Relaxed structures: SiRu

In strained SiRu, one Ru atom in 16 was replaced by Pd or Pt. All runs used one cell of 32 atoms, in which the atoms and the lattice normal to the strained plane relaxed.

SiRu (P4/mmm), under -0.8% of biaxial strain in the (001) plane, relaxed in PBEsol (VASP):
{"group": "P4/mmm", "cell": {"a": 2.886, "c": 2.926}, "sites": [["Ru", "1a", 0, 0, 0], ["Si", "1d", 0.5, 0.5, 0.5]]}

Pd substituting for Ru in SiRu (P4/mmm), under -0.8% of biaxial strain in the (001) plane, 1 in 16, relaxed in PBEsol (VASP):
{"group": "I4/mmm", "cell": {"a": 8.162, "c": 11.789}, "sites": [["Pd", "2a", 0, 0, 0], ["Ru", "2b", 0, 0, 0.5], ["Ru", "4c", 0, 0.5, 0], ["Ru", "4d", 0, 0.5, 0.25], ["Ru", "4e", 0, 0, 0.2525], ["Ru", "8f", 0.25, 0.25, 0.25], ["Ru", "8h", 0.2482, 0.2482, 0], ["Si", "16n", 0, 0.2495, 0.3759], ["Si", "16n", 0, 0.2531, 0.1279]]}

Pt substituting for Ru in SiRu (P4/mmm), under -0.8% of biaxial strain in the (001) plane, 1 in 16, relaxed in PBEsol (VASP):
{"group": "I4/mmm", "cell": {"a": 8.162, "c": 11.802}, "sites": [["Pt", "2a", 0, 0, 0], ["Ru", "2b", 0, 0, 0.5], ["Ru", "4c", 0, 0.5, 0], ["Ru", "4d", 0, 0.5, 0.25], ["Ru", "4e", 0, 0, 0.2519], ["Ru", "8f", 0.25, 0.25, 0.25], ["Ru", "8h", 0.248, 0.248, 0], ["Si", "16n", 0, 0.2492, 0.3759], ["Si", "16n", 0, 0.2545, 0.1283]]}
